Relaxed structures from a DFT study of SiGe (F-43m) with N on 1.56% of the Si sites (3.7×10²⁰ cm⁻³); ordered alloy, periodic array of neutral dopants, at the undoped r2SCAN lattice

They can include metastable forms, forms that only their symmetry keeps from distorting, and reference structures, such as a clean host or a free molecule. Many lattices were held, and may come from another functional.

A doped cell (64 Ge, 1 N and 63 Si atoms), relaxed in r2SCAN on the undoped crystal's lattice:
128
Lattice="0 11.0936 11.0936 11.0936 0 11.0936 11.0936 11.0936 0" pbc="T T T"
Ge 0.001 -0.001 -0.001
Ge 2.773 2.774 -0.001
Ge 8.32 8.321 -0.001
Si 1.387 1.386 1.386
Si 4.16 4.16 1.386
Si 6.933 6.934 1.386
Si 9.708 9.706 1.386
Ge 2.773 -0.001 2.774
Ge -0.001 2.771 2.771
Ge 5.547 2.773 2.773
Ge 2.772 5.546 2.774
Ge 8.32 5.547 2.773
Ge 5.548 8.322 2.774
Ge 11.094 8.321 2.774
Ge 8.323 11.094 2.771
Si 4.16 1.386 4.16
Si 1.383 4.16 4.16
Si 6.933 4.16 4.16
Si 4.16 6.934 4.16
Si 9.707 6.934 4.16
Si 6.933 9.711 4.16
Si 12.48 9.707 4.162
Si 9.654 12.533 4.15
Ge 2.772 2.774 5.546
Ge 8.32 2.773 5.547
Ge -0.001 5.55 5.55
Ge 5.547 5.547 5.547
Ge 2.773 8.321 5.546
Ge 8.319 8.322 5.546
Ge 5.544 11.094 5.55
Ge 11.067 11.12 5.544
Si 6.933 1.386 6.934
Si 4.16 4.16 6.934
Si 9.707 4.16 6.934
Si 1.387 6.935 6.935
Si 6.934 6.934 6.934
Si 12.486 6.931 6.931
Si 4.159 9.706 6.935
Si 9.705 9.712 6.931
Si 15.256 9.702 6.931
Si 6.924 12.533 6.881
Si 12.475 12.483 6.931
Si 9.654 15.264 6.881
Ge 8.32 -0.001 8.321
Ge 5.548 2.774 8.322
Ge 11.094 2.774 8.321
Ge 2.773 5.546 8.321
Ge 8.319 5.546 8.322
Ge 0.001 8.321 8.321
Ge 5.547 8.321 8.321
Ge 11.094 8.321 8.321
Ge 2.773 11.093 8.321
Ge 8.318 11.12 8.294
Ge 13.866 11.093 8.321
Ge 5.544 13.864 8.32
Ge 11.067 13.869 8.294
Ge 8.323 16.643 8.32
Si 9.708 1.386 9.706
Si 6.933 4.16 9.711
Si 12.48 4.162 9.707
Si 4.159 6.935 9.706
Si 9.705 6.931 9.712
Si 15.256 6.931 9.702
Si 1.387 9.707 9.707
Si 6.935 9.707 9.707
Si 12.48 9.707 9.707
Si 18.026 9.707 9.707
Si 4.159 12.479 9.707
Si 9.705 12.482 9.702
Si 15.256 12.483 9.712
Si 6.933 15.254 9.703
Si 12.48 15.252 9.707
Si 9.708 18.028 9.707
Ge 8.323 2.771 11.094
Ge 5.544 5.55 11.094
Ge 11.067 5.544 11.12
Ge 2.773 8.321 11.093
Ge 8.318 8.294 11.12
Ge 13.866 8.321 11.093
Ge 5.547 11.093 11.093
Ge 11.094 11.093 11.093
Ge 16.643 11.12 11.12
Ge 8.319 13.868 11.092
Ge 13.893 13.869 11.12
Ge 5.548 16.639 11.092
Ge 11.094 16.64 11.093
Si 9.654 4.15 12.533
Si 6.924 6.881 12.533
Si 12.475 6.931 12.483
Si 4.159 9.707 12.479
Si 9.705 9.702 12.482
Si 15.256 9.712 12.483
Si 6.934 12.48 12.48
Si 12.486 12.482 12.482
Si 18.037 12.533 12.533
Si 9.707 15.253 12.48
Si 15.307 15.264 12.533
Si 12.48 18.028 12.479
Ge 5.544 8.32 13.864
Ge 11.067 8.294 13.869
Ge 8.319 11.092 13.868
Ge 13.893 11.12 13.869
Ge 11.095 13.868 13.868
Ge 13.868 16.643 13.864
Ge 16.791 14.017 14.017
Ge 19.264 16.49 14.017
Si 15.307 17.974 15.244
Si 9.654 6.881 15.264
Si 6.933 9.703 15.254
Si 12.48 9.707 15.252
Si 9.707 12.48 15.253
Si 15.307 12.533 15.264
Si 12.484 15.254 15.254
N 18.027 15.254 15.254
Ge 19.264 14.017 16.49
Ge 16.791 16.49 16.49
Ge 8.323 8.32 16.643
Ge 5.548 11.092 16.639
Ge 11.094 11.093 16.64
Ge 13.868 13.864 16.643
Ge 11.095 16.639 16.639
Ge 13.893 19.387 16.638
Si 9.708 9.707 18.028
Si 12.48 12.479 18.028
Si 15.307 15.244 17.974
Si 18.037 17.974 17.974
Ge 13.893 16.638 19.387
Ge 16.643 19.387 19.387
